Relaxed structures: In3GaTe2Se2

In In3GaTe2Se2, one Se atom in 8 (next to 3 Ga) was replaced by Cl or Br. All runs used one cell of 32 atoms, in which the atoms and the lattice relaxed.

Cl substituting for Se (next to 3 Ga) in In3GaTe2Se2 (P3m1), 1 in 8, spin-polarized, relaxed in PBE+D3(BJ) (GPAW):
{"group": "P3m1", "cell": {"a": 8.281, "c": 16.906}, "sites": [["Cl", "1a", 0, 0, 0.8749], ["Ga", "1b", "1/3", "2/3", 0.8349], ["Ga", "3d", 0.3584, 0.1792, 0.8313], ["In", "1a", 0, 0, 0.1686], ["In", "1a", 0, 0, 0.332], ["In", "1b", "1/3", "2/3", 0.6784], ["In", "3d", 0.3383, 0.1691, 0.6757], ["In", "3d", 0.5003, 0.0006, 0.3305], ["In", "3d", 0.5009, 0.0018, 0.1668], ["Se", "1a", 0, 0, 0.6084], ["Se", "3d", 0.0036, 0.5018, 0.6037], ["Se", "3d", 0.5021, 0.0043, 0.8957], ["Te", "1b", "1/3", "2/3", 0.08], ["Te", "1b", "1/3", "2/3", 0.418], ["Te", "3d", 0.3311, 0.1655, 0.079], ["Te", "3d", 0.3343, 0.1672, 0.4191]]}

Br substituting for Se (next to 3 Ga) in In3GaTe2Se2 (P3m1), 1 in 8, spin-polarized, relaxed in PBE+D3(BJ) (GPAW):
{"group": "P3m1", "cell": {"a": 8.284, "c": 16.885}, "sites": [["Br", "1a", 0, 0, 0.8818], ["Ga", "1b", "1/3", "2/3", 0.8343], ["Ga", "3d", 0.3671, 0.1836, 0.83], ["In", "1a", 0, 0, 0.1684], ["In", "1a", 0, 0, 0.3321], ["In", "1b", "1/3", "2/3", 0.678], ["In", "3d", 0.0001, 0.5, 0.167], ["In", "3d", 0.0005, 0.5002, 0.3312], ["In", "3d", 0.3367, 0.1684, 0.6738], ["Se", "1a", 0, 0, 0.6056], ["Se", "3d", 0.001, 0.5005, 0.897], ["Se", "3d", 0.0044, 0.5022, 0.6027], ["Te", "1b", "1/3", "2/3", 0.0785], ["Te", "1b", "1/3", "2/3", 0.4198], ["Te", "3d", 0.3317, 0.1658, 0.0793], ["Te", "3d", 0.3335, 0.1668, 0.4196]]}
